Relaxed structures: Ti2Co2NiSi4

The amount of Cu in Ti2Co2NiSi4 was varied, by putting it in place of one Co atom in cells of 36 and 18 atoms. In each cell the atoms and the lattice relaxed.

Ti2Co2NiSi4 (P-3m1), relaxed in PBEsol:
{"group": "P-3m1", "cell": {"a": 3.799, "c": 9.774}, "sites": [["Co", "2d", "1/3", "2/3", 0.3381], ["Ni", "1a", 0, 0, 0], ["Si", "2d", "1/3", "2/3", 0.0878], ["Si", "2d", "1/3", "2/3", 0.5726], ["Ti", "2c", 0, 0, 0.2549]]}

Ti2Co2NiSi4 (P-3m1), relaxed in r2SCAN+rVV10:
{"group": "P-3m1", "cell": {"a": 3.802, "c": 9.794}, "sites": [["Co", "2d", "1/3", "2/3", 0.3381], ["Ni", "1a", 0, 0, 0], ["Si", "2d", "1/3", "2/3", 0.0868], ["Si", "2d", "1/3", "2/3", 0.5714], ["Ti", "2c", 0, 0, 0.2549]]}

Ti2Co2NiSi4 (P-3m1), relaxed in HSE06:
{"group": "P-3m1", "cell": {"a": 3.792, "c": 9.79}, "sites": [["Co", "2d", "1/3", "2/3", 0.3378], ["Ni", "1a", 0, 0, 0], ["Si", "2d", "1/3", "2/3", 0.0867], ["Si", "2d", "1/3", "2/3", 0.5695], ["Ti", "2c", 0, 0, 0.2558]]}

Cu substituting for Co in Ti2Co2NiSi4 (P-3m1), 12.5% Cu, relaxed in r2SCAN:
{"group": "P3m1", "cell": {"a": 7.653, "c": 9.805}, "sites": [["Co", "1b", "1/3", "2/3", 0.3398], ["Co", "3d", 0.001, 0.5005, 0.6623], ["Co", "3d", 0.3329, 0.1664, 0.339], ["Cu", "1a", 0, 0, 0.6538], ["Ni", "1c", "2/3", "1/3", 0.0007], ["Ni", "3d", 0.1667, 0.3335, 0.9996], ["Si", "1a", 0, 0, 0.4108], ["Si", "1a", 0, 0, 0.9184], ["Si", "1b", "1/3", "2/3", 0.0875], ["Si", "1b", "1/3", "2/3", 0.573], ["Si", "3d", 0.3345, 0.1672, 0.0884], ["Si", "3d", 0.3406, 0.1703, 0.5726], ["Si", "3d", 0.5001, 0.0001, 0.4263], ["Si", "3d", 0.5008, 0.0016, 0.9147], ["Ti", "1c", "2/3", "1/3", 0.2569], ["Ti", "1c", "2/3", "1/3", 0.746], ["Ti", "3d", 0.1673, 0.3346, 0.2554], ["Ti", "3d", 0.1713, 0.3426, 0.746]]}

Cu substituting for Co in Ti2Co2NiSi4 (P-3m1), 12.5% Cu, relaxed in PBEsol:
{"group": "P3m1", "cell": {"a": 7.632, "c": 9.765}, "sites": [["Co", "1b", "1/3", "2/3", 0.3391], ["Co", "3d", 0.0009, 0.5005, 0.6626], ["Co", "3d", 0.333, 0.1665, 0.3388], ["Cu", "1a", 0, 0, 0.6543], ["Ni", "1c", "2/3", "1/3", 0.0009], ["Ni", "3d", 0.1667, 0.3334, 0.9997], ["Si", "1a", 0, 0, 0.4107], ["Si", "1a", 0, 0, 0.9169], ["Si", "1b", "1/3", "2/3", 0.0883], ["Si", "1b", "1/3", "2/3", 0.5738], ["Si", "3d", 0.0002, 0.5001, 0.4253], ["Si", "3d", 0.3345, 0.1673, 0.0892], ["Si", "3d", 0.3406, 0.1703, 0.5736], ["Si", "3d", 0.5008, 0.0016, 0.9137], ["Ti", "1c", "2/3", "1/3", 0.2568], ["Ti", "1c", "2/3", "1/3", 0.7463], ["Ti", "3d", 0.1673, 0.3346, 0.2553], ["Ti", "3d", 0.1709, 0.3419, 0.7462]]}

Cu substituting for Co in Ti2Co2NiSi4 (P-3m1), 12.5% Cu, relaxed in r2SCAN+rVV10:
{"group": "P3m1", "cell": {"a": 7.639, "c": 9.783}, "sites": [["Co", "1b", "1/3", "2/3", 0.3394], ["Co", "3d", 0.001, 0.5005, 0.6624], ["Co", "3d", 0.3329, 0.1664, 0.3389], ["Cu", "1a", 0, 0, 0.6541], ["Ni", "1c", "2/3", "1/3", 0.0008], ["Ni", "3d", 0.1667, 0.3334, 0.9996], ["Si", "1a", 0, 0, 0.4114], ["Si", "1a", 0, 0, 0.9184], ["Si", "1b", "1/3", "2/3", 0.0873], ["Si", "1b", "1/3", "2/3", 0.5729], ["Si", "3d", 0, 0.5, 0.4262], ["Si", "3d", 0.3345, 0.1673, 0.0883], ["Si", "3d", 0.3406, 0.1703, 0.5726], ["Si", "3d", 0.5008, 0.0016, 0.9148], ["Ti", "1c", "2/3", "1/3", 0.2568], ["Ti", "1c", "2/3", "1/3", 0.7461], ["Ti", "3d", 0.1673, 0.3346, 0.2553], ["Ti", "3d", 0.1712, 0.3424, 0.7461]]}

Cu substituting for Co in Ti2Co2NiSi4 (P-3m1), 12.5% Cu, relaxed in HSE06:
{"group": "P3m1", "cell": {"a": 7.625, "c": 9.776}, "sites": [["Co", "1b", "1/3", "2/3", 0.3401], ["Co", "3d", 0.0008, 0.5004, 0.6624], ["Co", "3d", 0.3326, 0.1663, 0.3384], ["Cu", "1a", 0, 0, 0.6557], ["Ni", "1c", "2/3", "1/3", 0.0005], ["Ni", "3d", 0.1668, 0.3336, 0.9998], ["Si", "1a", 0, 0, 0.409], ["Si", "1a", 0, 0, 0.9174], ["Si", "1b", "1/3", "2/3", 0.0881], ["Si", "1b", "1/3", "2/3", 0.5713], ["Si", "3d", 0.3344, 0.1672, 0.0884], ["Si", "3d", 0.339, 0.1695, 0.571], ["Si", "3d", 0.5008, 0.0016, 0.4281], ["Si", "3d", 0.5011, 0.0022, 0.9151], ["Ti", "1c", "2/3", "1/3", 0.2581], ["Ti", "1c", "2/3", "1/3", 0.7441], ["Ti", "3d", 0.1667, 0.3335, 0.2567], ["Ti", "3d", 0.1727, 0.3454, 0.7452]]}

Cu substituting for Co in Ti2Co2NiSi4 (P-3m1), 25% Cu, relaxed in r2SCAN:
18
Lattice="3.8465 0 0 -1.9232 3.3311 0 0 0 19.5676" pbc="T T T"
Si 0 2.221 0.843
Ti 0 0 2.491
Co 0 2.221 3.322
Si 1.923 1.11 3.914
Si 0 2.221 5.608
Cu 1.923 1.11 6.439
Ti 0 0 7.353
Si 1.923 1.11 9.037
Ni 0 0 9.794
Si 0 2.221 10.691
Ti 0 0 12.322
Co 0 2.221 13.1
Si 1.923 1.11 13.98
Si 0 2.221 15.392
Co 1.923 1.11 16.265
Ti 0 0 17.067
Si 1.923 1.11 18.714
Ni 0 0 19.558

Cu substituting for Co in Ti2Co2NiSi4 (P-3m1), 25% Cu, relaxed in PBEsol:
18
Lattice="3.8369 0 0 -1.9185 3.3229 0 0 0 19.4777" pbc="T T T"
Si 0 2.215 0.848
Ti 0 0 2.475
Co 0 2.215 3.3
Si 1.918 1.108 3.891
Si 0 2.215 5.587
Cu 1.918 1.108 6.409
Ti 0 0 7.319
Si 1.918 1.108 8.977
Ni 0 0 9.75
Si 0 2.215 10.65
Ti 0 0 12.266
Co 0 2.215 13.042
Si 1.918 1.108 13.906
Si 0 2.215 15.337
Co 1.918 1.108 16.195
Ti 0 0 16.992
Si 1.918 1.108 18.623
Ni 0 0 19.47

Cu substituting for Co in Ti2Co2NiSi4 (P-3m1), 25% Cu, relaxed in r2SCAN+rVV10:
18
Lattice="3.8388 0 0 -1.9194 3.3245 0 0 0 19.5279" pbc="T T T"
Si 0 2.216 0.84
Ti 0 0 2.483
Co 0 2.216 3.315
Si 1.919 1.108 3.91
Si 0 2.216 5.597
Cu 1.919 1.108 6.427
Ti 0 0 7.339
Si 1.919 1.108 9.017
Ni 0 0 9.774
Si 0 2.216 10.669
Ti 0 0 12.296
Co 0 2.216 13.073
Si 1.919 1.108 13.951
Si 0 2.216 15.363
Co 1.919 1.108 16.234
Ti 0 0 17.033
Si 1.919 1.108 18.677
Ni 0 0 19.519

Cu substituting for Co in Ti2Co2NiSi4 (P-3m1), 25% Cu, relaxed in HSE06:
18
Lattice="3.8356 0 0 -1.9178 3.3217 0 0 0 19.5106" pbc="T T T"
Si 0 2.214 0.848
Ti 0 0 2.495
Co 0 2.214 3.311
Si 1.918 1.107 3.878
Si 0 2.214 5.59
Cu 1.918 1.107 6.43
Ti 0 0 7.333
Si 1.918 1.107 9.009
Ni 0 0 9.773
Si 0 2.214 10.656
Ti 0 0 12.294
Co 0 2.214 13.056
Si 1.918 1.107 13.958
Si 0 2.214 15.327
Co 1.918 1.107 16.221
Ti 0 0 17.008
Si 1.918 1.107 18.664
Ni 0 0 19.499
